Monoclinic Sn3SiO8 from first principles

This crystal was modelled from GeO2 (Pbcn) by replacing Ge by Sn, then replacing 25% of the Sn by Si in an ordered pattern.

How was it computed?
The geometry is from PBEsol (VASP, 520 eV cutoff) under symmetry constraints. Single-point runs followed with the hybrid PBE0@PBE (GPAW). Values from the machine-learned potential SevenNet-0+D3(BJ) follow a separate relaxation.

Computing times, on virtual CPUs of a shared server
Method | k-points | One run
PBEsol (VASP) | 5×4×5 | not given
PBE0@PBE (GPAW) | 3×3×3 | 3.5 min on 4 CPUs
SevenNet-0+D3(BJ) | n/a | under 1 s on 1 CPU
One run is the wall time to compute the 12-atom cell from scratch, at fixed geometry with those k-points, plus any analysis of its bands, orbitals and charges, which differs between methods.

What does the calculation predict?
Property | PBEsol | PBE0@PBE | SevenNet-0+D3(BJ)
Band gap (eV) | 1.61 | 4.17 | n/a
Formation energy (eV/atom) | −1.956 | n/a | −1.957
Volume per atom (Å³) | 10.82 | n/a | 10.99
Bulk modulus (GPa) | n/a | n/a | 203

In PBEsol the gap is nearly direct; the valence edge is mainly O p; the conduction edge is mainly Sn s and O s.

What is known of its stability?
At 0 K, SevenNet-0+D3(BJ) finds no imaginary vibration in a supercell of 48 atoms. Its PBEsol energy of mixing from SnO2 and SiO2 in the Pbcn structure is +58 meV/atom.

Where are the atoms?
data_Sn3SiO8
_symmetry_space_group_name_H-M 'P2'
_symmetry_Int_Tables_number 3
_cell_length_a 4.586
_cell_length_b 5.592
_cell_length_c 5.065
_cell_angle_alpha 90
_cell_angle_beta 91.87
_cell_angle_gamma 90
loop_
_atom_site_label
_atom_site_fract_x
_atom_site_fract_y
_atom_site_fract_z
O1 0.2222 0.8938 0.3401
O2 0.7234 0.5868 0.1616
O3 0.7407 0.1283 0.1541
O4 0.2842 0.3842 0.292
Si1 0.5 0.3417 0
Sn1 0 0.1826 0.5
Sn2 0.5 0.6544 0.5
Sn3 0 0.835 0